Monoclinic NbTi3Si3Ge from first principles

The starting structure is that of TiSi (Pmm2), with 1/4 of the Ti replaced by Nb and 1/4 of the Si replaced by Ge in one ordered arrangement.

How was it computed?
The geometry is from PBEsol (our DFT code, 420 eV cutoff) under symmetry constraints. Single-point runs followed with LAK (VASP). Values from the machine-learned potential PET-OMAD-S follow a separate relaxation.

Computing times, on virtual CPUs of a shared Intel Xeon (Granite Rapids) server
Method | k-points | One run
PBEsol (our DFT code) | 8×10×5 | 2.4 min on 1 CPU
LAK (VASP) | 8×10×5 | not given
PET-OMAD-S | n/a | under 1 s on 1 CPU
One run is the wall time to compute the 8-atom cell from scratch, at fixed geometry with those k-points, plus any analysis of its bands, orbitals and charges, which differs between methods.

The density of states is a broadened average over interpolated bands, and can be 20% or more from the value at the Fermi level itself. The k-mesh alone can make changes of about 3% in the density of states, so its trend here is hardly resolved.

Where are the atoms?
The crystal is monoclinic (Pm). Its primitive cell in POSCAR format:
NbTi3Si3Ge
1.0
4.4074 0 0.0011
0 3.58 0
-0.2368 0 7.5295
Si Ti Ge Nb
3 3 1 1
Direct
0.4495 0 0.751
0.452 0 0.249
0.932 0.5 0.756
0.4487 0.5 0.4989
0.4528 0.5 0
0.9549 0 0.9914
0.9544 0.5 0.2448
0.9498 0 0.509

What does the calculation predict?
Property | Method and value
Formation energy (eV/atom) | PBEsol gives −0.541, PET-OMAD-S gives −0.541
Volume per atom (Å³) | PBEsol gives 14.85, PET-OMAD-S gives 14.86
Density of states at E_F (states/eV per atom) | PBEsol gives 0.58, LAK gives 0.51
Highest phonon at Γ (cm⁻¹) | PBEsol gives 398, PET-OMAD-S gives 392

It has no band gap in PBEsol.

What is known of its stability?
At 0 K, PBEsol finds no imaginary vibration at the zone centre, though PET-OMAD-S finds it unstable, with imaginary vibration at the zone centre (down to 30i cm⁻¹).